Relaxed structures: Hf2Zr2Se5Te3

Sheets with different numbers of layers were taken from layered Hf2Zr2Se5Te3, stacked as in the bulk. Each sheet stands free in vacuum, and its atoms and in-plane lattice relaxed.

A sheet of Hf2Zr2Se5Te3 (Pm), 1 layer, relaxed in PBE+D3(BJ) (GPAW):
12
Lattice="3.7885 0 0 0 13.1171 0 0 0 16.4641" pbc="T T F"
Se 0 2.208 6.525
Se 0 8.731 6.548
Se 1.894 12.048 6.532
Se 1.894 5.427 6.57
Hf 0 0.038 8.073
Hf 1.894 3.239 8.083
Zr 0 6.553 8.083
Zr 1.894 9.855 8.054
Se 1.894 1.072 9.662
Te 0 4.328 9.977
Te 1.894 7.667 9.982
Te 0 10.979 9.963

A sheet of Hf2Zr2Se5Te3 (Pm), 2 layers, relaxed in PBE+D3(BJ) (GPAW):
24
Lattice="3.7781 0 0 0 13.0868 0 0 0 22.7838" pbc="T T F"
Se 0 2.19 6.523
Se 1.889 5.401 6.532
Se 0 8.721 6.511
Se 1.889 12.043 6.54
Zr 0 6.541 8.041
Zr 1.889 9.837 8.036
Hf 0 0.043 8.1
Hf 1.889 3.232 8.079
Se 1.889 1.084 9.694
Te 0 4.336 9.948
Te 1.889 7.641 9.937
Te 0 10.936 9.948
Se 0 2.174 12.851
Se 1.889 5.49 12.88
Se 0 8.743 12.876
Se 1.889 11.953 12.884
Zr 0 0.002 14.391
Zr 1.889 3.286 14.374
Hf 0 6.582 14.437
Hf 1.889 9.782 14.429
Se 1.889 7.622 16.02
Te 1.889 1.105 16.298
Te 0 4.394 16.299
Te 0 10.884 16.311
